Mn3NF12 (Im-3m)

The starting structure is that of Cu3PF12 (Im-3m), with Cu replaced by Mn, and P replaced by N.

Method
VASP relaxed the atoms and the lattice in PBE+U, with PBE PAW potentials (N, F, Mn_pv), a 520 eV cutoff, Gaussian smearing of 0.05 eV, U = 3.9 eV on Mn d and 4×4×4 k-points along the computed cell's own vectors. r2SCAN was run once at that geometry, with no U, from the same starting spins. The spins are collinear and spin–orbit coupling is left out, so no moment has an orbital part. An atom's moment is the part within a sphere round it, so the atoms' moments needn't add up to the cell's. In a test, such moments on V to Ni lay typically 0.2 to 0.4 μB from measured ordered moments. In a test, a search of spin orders like the one below ended with antiparallel spins for three in four known antiferromagnets, and with parallel ones for seven in eight ferromagnets.

Computing times, on virtual CPUs of a shared server
Method | k-points | Work | Runs | Total CPU time
PBE+U (VASP) | 4×4×4 | 1 cell of 16 atoms, relaxed | 5 | 82 min
r2SCAN (VASP) | 4×4×4 | 1 cell of 16 atoms, fixed geometry | 1 | 29 min
A total includes any relaxation, mostly from another method's geometry, and further runs for band edges, spin states, other properties or references, whose cells and meshes can differ.

A machine-learned potential finds that the relaxed structure, once disturbed, distorts and gains about 203 meV per atom or more. In a metal, r2SCAN tends to overstate moments. The PBE+U formation energy is against the pure elements, each relaxed by the same method but with no U on Mn. It includes the fitted corrections of Wang et al. (2021) that the Materials Project uses: −0.462 eV for each F and −1.668 eV for each Mn. In a test on known compounds, such values lay typically 0.05 eV per atom from measured enthalpies, and over 0.18 in one case of ten. It doesn't show whether the crystal is stable against other compounds.

Results
Net spin moment of the 16-atom cell: PBE+U gives 12.00 μB, r2SCAN gives 12.00 μB
Formation energy: PBE+U gives −1.979 eV/atom
Volume: PBE+U gives 13.96 Å³ per atom

In PBE+U the state given has parallel spins, and no gap or one of under 0.1 eV. Its spins started with sizes of 5 μB on Mn. The crystal was first relaxed from a start with parallel spins, and one other pattern of signs was then tried at that geometry. The first state is the one given. The other had antiparallel spins that don't cancel, with a net moment of 4.27 μB for this cell, and lay 147 meV per atom of Mn above it. An order that wasn't tried may lie lower. The relaxation kept the symmetry of the atoms and their starting spins. Any distortions of under 0.02 Å were then averaged out.

Structure
The crystal is cubic (Im-3m). Its 16-atom cell in JSON:
{"lattice_angstrom": [[-3.8218, 3.8218, 3.8218], [3.8218, -3.8218, 3.8218], [3.8218, 3.8218, -3.8218]], "species": ["N", "F", "F", "F", "F", "F", "F", "F", "F", "F", "F", "F", "F", "Mn", "Mn", "Mn"], "fractional": [[0.0, 0.0, 0.0], [0.25, 0.75, 0.5], [0.7607, 0.0, 0.7607], [0.0, 0.7607, 0.7607], [0.0, 0.2393, 0.2393], [0.2393, 0.2393, 0.0], [0.2393, 0.0, 0.2393], [0.7607, 0.7607, 0.0], [0.75, 0.25, 0.5], [0.5, 0.25, 0.75], [0.5, 0.75, 0.25], [0.25, 0.5, 0.75], [0.75, 0.5, 0.25], [0.5, 0.0, 0.5], [0.0, 0.5, 0.5], [0.5, 0.5, 0.0]]}

Spin moments in μB, in the same order of atoms:
PBE+U: 0.27 −0.02 −0.04 −0.04 −0.04 −0.04 −0.04 −0.04 −0.02 −0.02 −0.02 −0.02 −0.02 3.92 3.92 3.92
r2SCAN: 0.42 0.02 −0.02 −0.02 −0.02 −0.02 −0.02 −0.02 0.02 0.02 0.02 0.02 0.02 3.74 3.74 3.74